Relaxed structures: Pd2As

One point defect at a time was put into Pd2As: As vacancy (site 2 of 2); Pd vacancy (11-fold site). The perfect cell has 27 atoms. Its lattice was held, and the atoms relaxed.

Pd2As (P31m), relaxed in r2SCAN (VASP):
{"group": "P31m", "cell": {"a": 6.683, "c": 3.646}, "sites": [["As", "1a", 0, 0, 0.501], ["As", "2b", "1/3", "2/3", 0.9986], ["Pd", "3c", 0, 0.2666, 0.0007], ["Pd", "3c", 0, 0.6076, 0.5]]}

Pd2As (P31m), relaxed in PBEsol (VASP):
{"group": "P31m", "cell": {"a": 6.675, "c": 3.556}, "sites": [["As", "1a", 0, 0, 0.4992], ["As", "2b", "1/3", "2/3", 0.0011], ["Pd", "3c", 0, 0.3908, 0.5001], ["Pd", "3c", 0, 0.7318, 0.9994]]}

A neutral As vacancy (site 2 of 2) in Pd2As (P31m), 27-atom cell, relaxed in r2SCAN (VASP):
{"group": "R3m", "cell": {"a": 11.575, "c": 10.937}, "sites": [["As", "3a", 0, 0, 0.1489], ["As", "3a", 0, 0, 0.5137], ["As", "18c", 0.0005, 0.3311, 0.6672], ["Pd", "9b", 0.0856, 0.1712, 0.6859], ["Pd", "9b", 0.0873, 0.1746, 0.3313], ["Pd", "9b", 0.0894, 0.1788, 0.9831], ["Pd", "9b", 0.1979, 0.3958, 0.5033], ["Pd", "9b", 0.205, 0.41, 0.1712], ["Pd", "9b", 0.2063, 0.4127, 0.8255]]}

A neutral As vacancy (site 2 of 2) in Pd2As (P31m), 27-atom cell, relaxed in PBEsol (VASP):
{"group": "R3m", "cell": {"a": 11.562, "c": 10.668}, "sites": [["As", "3a", 0, 0, 0.1473], ["As", "3a", 0, 0, 0.5151], ["As", "18c", 0.0001, 0.3315, 0.6675], ["Pd", "9b", 0.0856, 0.1712, 0.6883], ["Pd", "9b", 0.0867, 0.1734, 0.3317], ["Pd", "9b", 0.0893, 0.1787, 0.9799], ["Pd", "9b", 0.197, 0.394, 0.5038], ["Pd", "9b", 0.2046, 0.4092, 0.1713], ["Pd", "9b", 0.2072, 0.4144, 0.8248]]}

A neutral Pd vacancy (11-fold site) in Pd2As (P31m), 27-atom cell, relaxed in r2SCAN (VASP):
26
Lattice="-6.6826 0 -3.6457 3.3413 5.7873 -3.6457 3.3413 -5.7873 -3.6457" pbc="T T T"
As 0.046 0.08 -9.114
Pd -0.886 -1.534 -7.379
As 3.333 -1.93 -7.289
Pd 1.768 0.016 -7.265
Pd -0.87 1.54 -7.265
As -3.338 1.921 -7.289
Pd 1.256 -2.315 -5.481
Pd -2.633 -0.07 -5.481
As -0.032 -0.055 -5.479
Pd 4.06 0.053 -5.462
Pd 1.321 2.288 -5.467
Pd -1.984 3.543 -5.462
As 3.342 -1.913 -3.675
Pd 1.766 -0.011 -3.663
Pd -0.892 1.524 -3.663
As -3.327 1.938 -3.675
Pd 2.464 -4.252 -3.648
As 0.014 -3.849 -3.635
As -3.341 -1.912 -3.635
Pd -0.892 -1.545 -3.595
Pd -4.914 0.008 -3.648
Pd 2.45 4.243 -3.599
Pd 1.349 -2.301 -1.82
Pd -2.667 0.018 -1.82
As -0.002 -0.004 -1.803
Pd 1.304 2.258 -1.816

A neutral Pd vacancy (11-fold site) in Pd2As (P31m), 27-atom cell, relaxed in PBEsol (VASP):
26
Lattice="-6.6753 0 -3.5561 3.3377 5.781 -3.5561 3.3377 -5.781 -3.5561" pbc="T T T"
As 0.07 0.122 -8.892
Pd -0.88 -1.523 -7.232
As 3.335 -1.934 -7.094
Pd 1.781 0.01 -7.069
Pd -0.882 1.547 -7.069
As -3.343 1.922 -7.094
Pd 1.24 -2.304 -5.354
Pd -2.616 -0.078 -5.354
As -0.035 -0.061 -5.341
Pd 4.068 0.074 -5.327
Pd 1.312 2.273 -5.313
Pd -1.97 3.56 -5.327
Pd 2.445 -4.233 -3.576
As 0.001 -3.849 -3.555
As -3.334 -1.924 -3.555
As 3.349 -1.918 -3.594
Pd -4.888 0.001 -3.576
Pd 1.775 -0.024 -3.572
Pd -0.908 1.525 -3.572
As -3.335 1.941 -3.594
Pd -0.899 -1.557 -3.501
Pd 2.45 4.244 -3.486
Pd 1.327 -2.297 -1.769
Pd -2.652 0 -1.769
As -0.008 -0.014 -1.759
Pd 1.292 2.237 -1.783
